Tetragonal La2Li3AlGe4 from first principles

La2Li3AlGe4 was derived from La2Ag3AlSn4 (P-4m2) by replacing Ag by Li, then replacing Sn by Ge.

Method
r2SCAN: meta-GGA DFT (VASP), gave the structure
PBEsol: plane-wave DFT (VASP), relaxed for itself
PET-OMat-S: machine-learned potential, relaxed for itself

Computing times, on virtual CPUs of a shared Intel Xeon server
Method | k-points | One run
r2SCAN (VASP) | 7×7×3 | not given
r2SCAN (GPAW) | 7×7×3 | 25 min on 2 CPUs
PBEsol (VASP) | 7×7×3 | not given
SCAN+rVV10 (VASP) | 7×7×3 | not given
SCAN (VASP) | 7×7×3 | not given
HSE06 (VASP) | 8×8×4 | not given
PET-OMat-S | n/a | under 1 s on 1 CPU
One run is the wall time to compute the 10-atom cell from scratch, at fixed geometry with those k-points, plus any analysis of its bands, orbitals and charges, which differs between methods. HSE06 (VASP) takes its exact exchange from every second k-point along each axis.

The density of states is a broadened average over interpolated bands, and can be 20% or more from the value at the Fermi level itself.

Structure
{"space_group": "P-4m2 (No. 115)", "abc_angstrom": [4.243, 4.243, 10.782], "angles": [90, 90, 90], "sites": [["Al", "1b", 0.5, 0.5, 0], ["Li", "1a", 0, 0, 0], ["Li", "2g", 0.5, 0, 0.3718], ["Ge", "1c", 0.5, 0.5, 0.5], ["Ge", "1d", 0, 0, 0.5], ["Ge", "2g", 0.5, 0, 0.1415], ["La", "2g", 0, 0.5, 0.2596]]}

Properties
Property | r2SCAN | PBEsol | PET-OMat-S
Formation energy (eV/atom) | −0.700 | −0.646 | −0.631
Volume per atom (Å³) | 19.41 | 18.86 | 19.62
Density of states at E_F (states/eV per atom) | 0.09 | 0.12 | n/a

It has no band gap in r2SCAN, and the states at the Fermi level are mainly Ge p and La d. It has none in HSE06 either.

Stability
At 0 K, PET-OMat-S finds it unstable, with imaginary vibration at the zone centre (down to 80i cm⁻¹).